Relaxed structures: BaSrZr2O6

Biaxial strain was applied to BaSrZr2O6 in the (111) plane. Positive strain is tensile. The atoms and the rest of the lattice relaxed, so that the only stress is the imposed one.

BaSrZr2O6 (Fm-3m), -0.8% biaxial strain in the (111) plane, relaxed in PBEsol (VASP):
{"group": "R-3m", "cell": {"a": 5.84, "c": 14.516}, "sites": [["Ba", "3a", 0, 0, 0], ["O", "9d", 0, 0.5, 0.5], ["O", "9e", 0, 0.5, 0], ["Sr", "3b", 0, 0, 0.5], ["Zr", "6c", 0, 0, 0.25]]}

BaSrZr2O6 (Fm-3m), +0.8% biaxial strain in the (111) plane, relaxed in PBEsol (VASP):
{"group": "R-3m", "cell": {"a": 5.935, "c": 14.33}, "sites": [["Ba", "3a", 0, 0, 0], ["O", "9d", 0, 0.5, 0.5], ["O", "9e", 0, 0.5, 0], ["Sr", "3b", 0, 0, 0.5], ["Zr", "6c", 0, 0, 0.25]]}

BaSrZr2O6 (Fm-3m), +1.6% biaxial strain in the (111) plane, relaxed in PBEsol (VASP):
{"group": "R-3m", "cell": {"a": 5.982, "c": 14.243}, "sites": [["Ba", "3a", 0, 0, 0], ["O", "9d", 0, 0.5, 0.5], ["O", "9e", 0, 0.5, 0], ["Sr", "3b", 0, 0, 0.5], ["Zr", "6c", 0, 0, 0.25]]}

BaSrZr2O6 (Fm-3m), +1.6% biaxial strain in the (111) plane, other dimensions held, relaxed in PBEsol (VASP):
{"group": "R-3m", "cell": {"a": 5.982, "c": 14.421}, "sites": [["Ba", "3a", 0, 0, 0], ["O", "9d", 0, 0.5, 0.5], ["O", "9e", 0, 0.5, 0], ["Sr", "3b", 0, 0, 0.5], ["Zr", "6c", 0, 0, 0.25]]}
